Relaxed structures: Tl4SSe

Biaxial strain was applied to Tl4SSe in the (010) plane. Positive strain is tensile. Indices refer to the conventional cell of the ordered crystal (C2/m). On the hexagonal axes of the simpler crystal in which S and Se aren't told apart, (010) is of the type {11-20}. The atoms and the rest of the lattice relaxed, so that the only stress is the imposed one.

Tl4SSe (C2/m), relaxed in r2SCAN+rVV10:
{"group": "C2/m", "cell": {"a": 13.643, "b": 4.319, "c": 7.474, "beta": 123.14}, "sites": [["S", "2d", 0, 0.5, 0.5], ["Se", "2a", 0, 0, 0], ["Tl", "4i", 0.1419, 0, 0.4849], ["Tl", "4i", 0.142, 0.5, 0.9649]]}

Tl4SSe (C2/m), -0.8% biaxial strain in the (010) plane, relaxed in r2SCAN+rVV10:
{"group": "C2/m", "cell": {"a": 13.547, "b": 4.344, "c": 7.413, "beta": 123.12}, "sites": [["S", "2d", 0, 0.5, 0.5], ["Se", "2a", 0, 0, 0], ["Tl", "4i", 0.1427, 0.5, 0.9658], ["Tl", "4i", 0.1427, 0, 0.4858]]}

Tl4SSe (C2/m), -0.8% biaxial strain in the (010) plane, relaxed in rVV10:
{"group": "C2/m", "cell": {"a": 13.609, "b": 4.464, "c": 7.623, "beta": 124.04}, "sites": [["S", "2d", 0, 0.5, 0.5], ["Se", "2a", 0, 0, 0], ["Tl", "4i", 0.1432, 0.5, 0.3198], ["Tl", "4i", 0.1436, 0, 0.8006]]}

Tl4SSe (C2/m), -1.6% biaxial strain in the (010) plane, relaxed in r2SCAN+rVV10:
{"group": "C2/m", "cell": {"a": 13.438, "b": 4.372, "c": 7.353, "beta": 123.12}, "sites": [["S", "2d", 0, 0.5, 0.5], ["Se", "2a", 0, 0, 0], ["Tl", "4i", 0.1434, 0.5, 0.9666], ["Tl", "4i", 0.1434, 0, 0.4865]]}

Tl4SSe (C2/m), -1.6% biaxial strain in the (010) plane, relaxed in rVV10:
{"group": "C2/m", "cell": {"a": 13.499, "b": 4.495, "c": 7.562, "beta": 124.04}, "sites": [["S", "2d", 0, 0.5, 0.5], ["Se", "2a", 0, 0, 0], ["Tl", "4i", 0.1438, 0.5, 0.3203], ["Tl", "4i", 0.1442, 0, 0.8012]]}

Tl4SSe (C2/m), -2.4% biaxial strain in the (010) plane, relaxed in r2SCAN+rVV10:
{"group": "C2/m", "cell": {"a": 13.329, "b": 4.4, "c": 7.293, "beta": 123.12}, "sites": [["S", "2d", 0, 0.5, 0.5], ["Se", "2a", 0, 0, 0], ["Tl", "4i", 0.1441, 0.5, 0.9674], ["Tl", "4i", 0.1441, 0, 0.4873]]}

Tl4SSe (C2/m), -2.4% biaxial strain in the (010) plane, relaxed in rVV10:
{"group": "C2/m", "cell": {"a": 13.389, "b": 4.527, "c": 7.5, "beta": 124.04}, "sites": [["S", "2d", 0, 0.5, 0.5], ["Se", "2a", 0, 0, 0], ["Tl", "4i", 0.1444, 0.5, 0.3207], ["Tl", "4i", 0.1448, 0, 0.8017]]}

Tl4SSe (C2/m), -2.4% biaxial strain in the (010) plane, other dimensions held, relaxed in r2SCAN+rVV10:
{"group": "C2/m", "cell": {"a": 13.329, "b": 4.317, "c": 7.293, "beta": 123.12}, "sites": [["S", "2d", 0, 0.5, 0.5], ["Se", "2a", 0, 0, 0], ["Tl", "4i", 0.1449, 0.5, 0.968], ["Tl", "4i", 0.1453, 0, 0.4883]]}

Tl4SSe (C2/m), -2.4% biaxial strain in the (010) plane, other dimensions held, relaxed in rVV10:
{"group": "C2/m", "cell": {"a": 13.389, "b": 4.434, "c": 7.5, "beta": 124.04}, "sites": [["S", "2d", 0, 0.5, 0.5], ["Se", "2a", 0, 0, 0], ["Tl", "4i", 0.1452, 0.5, 0.3217], ["Tl", "4i", 0.1458, 0, 0.8029]]}
